Relaxed structures: Cs2SnClI5

In Cs2SnClI5, a fraction x of the Cs atoms was replaced by Rb. Every composition used one cell of 9 atoms with 2 of these sites, and the atoms and the lattice relaxed.

Cs2SnClI5 (I4mm), relaxed in PBEsol (GPAW):
{"group": "I4mm", "cell": {"a": 8.131, "c": 11.357}, "sites": [["Cl", "2a", 0, 0, 0.778], ["Cs", "4b", 0, 0.5, 0.2477], ["I", "2a", 0, 0, 0.2483], ["I", "8c", 0.2489, 0.2489, 0.9958], ["Sn", "2a", 0, 0, 0.9953]]}

Cs2SnClI5 (I4mm), relaxed in AM05 (VASP):
{"group": "I4mm", "cell": {"a": 8.379, "c": 11.744}, "sites": [["Cl", "2a", 0, 0, 0.7855], ["Cs", "4b", 0, 0.5, 0.2483], ["I", "2a", 0, 0, 0.2408], ["I", "8c", 0.2419, 0.2419, 0.9954], ["Sn", "2a", 0, 0, 0.9955]]}

Cs2SnClI5 (I4mm), relaxed in r2SCAN (GPAW):
{"group": "I4mm", "cell": {"a": 8.315, "c": 11.582}, "sites": [["Cl", "2a", 0, 0, 0.7818], ["Cs", "4b", 0, 0.5, 0.2476], ["I", "2a", 0, 0, 0.2446], ["I", "8c", 0.2448, 0.2448, 0.9958], ["Sn", "2a", 0, 0, 0.9953]]}

Cs2SnClI5 (I4mm), relaxed in PBE (CP2K):
{"group": "I4mm", "cell": {"a": 8.467, "c": 11.859}, "sites": [["Cl", "2a", 0, 0, 0.7825], ["Cs", "4b", 0, 0.5, 0.2481], ["I", "2a", 0, 0, 0.2433], ["I", "8c", 0.2444, 0.2444, 0.9957], ["Sn", "2a", 0, 0, 0.9951]]}

CsRbSnClI5 (Imm2), unstable to distortion according to a learned potential, relaxed in AM05 (VASP):
{"group": "Imm2", "cell": {"a": 8.318, "b": 8.369, "c": 11.584}, "sites": [["Cl", "2a", 0, 0, 0.7824], ["Cs", "2b", 0, 0.5, 0.2474], ["I", "2a", 0, 0, 0.2432], ["I", "8e", 0.2433, 0.2423, 0.9951], ["Rb", "2b", 0, 0.5, 0.7513], ["Sn", "2a", 0, 0, 0.9952]]}

CsRbSnClI5 (Imm2), unstable to distortion according to a learned potential, relaxed in PBE (CP2K):
{"group": "Imm2", "cell": {"a": 8.416, "b": 8.461, "c": 11.704}, "sites": [["Cl", "2a", 0, 0, 0.7796], ["Cs", "2b", 0, 0.5, 0.2472], ["I", "2a", 0, 0, 0.2456], ["I", "8e", 0.2455, 0.2447, 0.9956], ["Rb", "2b", 0, 0.5, 0.7504], ["Sn", "2a", 0, 0, 0.9948]]}

Rb2SnClI5 (I4mm), unstable to distortion according to a learned potential, relaxed in AM05 (VASP):
{"group": "I4mm", "cell": {"a": 8.315, "c": 11.403}, "sites": [["Cl", "2a", 0, 0, 0.7789], ["I", "2a", 0, 0, 0.2461], ["I", "8c", 0.2435, 0.2435, 0.9949], ["Rb", "4b", 0, 0.5, 0.2502], ["Sn", "2a", 0, 0, 0.9948]]}

Rb2SnClI5 (I4mm), unstable to distortion according to a learned potential, relaxed in r2SCAN (GPAW):
{"group": "I4mm", "cell": {"a": 8.276, "c": 11.2}, "sites": [["Cl", "2a", 0, 0, 0.7746], ["I", "2a", 0, 0, 0.2504], ["I", "8c", 0.2456, 0.2456, 0.9959], ["Rb", "4b", 0, 0.5, 0.2485], ["Sn", "2a", 0, 0, 0.9946]]}

Rb2SnClI5 (I4mm), unstable to distortion according to a learned potential, relaxed in PBE (CP2K):
{"group": "I4mm", "cell": {"a": 8.416, "c": 11.534}, "sites": [["Cl", "2a", 0, 0, 0.7763], ["I", "2a", 0, 0, 0.2484], ["I", "8c", 0.2456, 0.2456, 0.9956], ["Rb", "4b", 0, 0.5, 0.2491], ["Sn", "2a", 0, 0, 0.9945]]}
